Computed properties of LaZr3N4 (Cmmm)

This crystal was modelled from YZr3N4 (Cmmm) by replacing Y by La.

How was it computed?
We optimised the atoms and lattice with plane-wave r2SCAN in our DFT code, keeping the symmetry. For comparison we relaxed it with PBEsol (our DFT code) and the machine-learned potential MACE-MPA-0.

Computing times, on virtual CPUs of a shared AMD EPYC server
Method | k-points | One run
r2SCAN (our DFT code) | 7×7×11 | 54 s on 1 CPU
PBEsol (our DFT code) | 7×7×11 | 33 s on 1 CPU
rMS-RPBEl (VASP) | 7×7×11 | not given
HSE06 (our DFT code) | 6×6×9 | 72 s on 4 CPUs
MACE-MPA-0 | n/a | under 1 s on 1 CPU
One run is the wall time to compute the 8-atom cell from scratch, at fixed geometry with those k-points, plus any analysis of its bands, orbitals and charges, which differs between methods.

The resistivity is only the part that phonons cause in a perfect, ordered crystal, by the Boltzmann equation with harmonic phonons and no thermal expansion. In tests, half of 74 compounds measured 1.1 to 2 times r2SCAN's value, or 1.2 to 2.1 times PBEsol's, in part from their defects. A quarter measured more, carbides often several times as much, and a few about a third less than was computed. The mean over directions is the inverse of the mean conductivity, and is near a polycrystal's value.

Where are the atoms?
The crystal is orthorhombic (Cmmm). Its primitive cell in POSCAR format:
LaZr3N4
1.0
3.3944 -4.7561 0
3.3944 4.7561 0
0 0 3.3194
N La Zr
4 1 3
Direct
0.2785 0.2785 0.5
0.7215 0.7215 0.5
0.7368 0.2632 0
0.2632 0.7368 0
0 0 0
0.5 0.5 0
0 0.5 0.5
0.5 0 0.5

What does the calculation predict?
Method | Formation energy (eV/atom) | Volume per atom (Å³) | Resistivity from phonons at 300 K (mean over directions), in μΩ cm | Bulk modulus (GPa)
r2SCAN | −1.764 | 13.40 | 23.4 | n/a
PBEsol | −1.729 | 13.07 | 18.4 | 227
MACE-MPA-0 | −1.603 | 13.49 | n/a | 198

It has no band gap in r2SCAN, and the states at the Fermi level are mainly Zr d. It has none in HSE06 either.

What is known of its stability?
At 0 K, r2SCAN finds no imaginary vibration in a supercell of 128 atoms.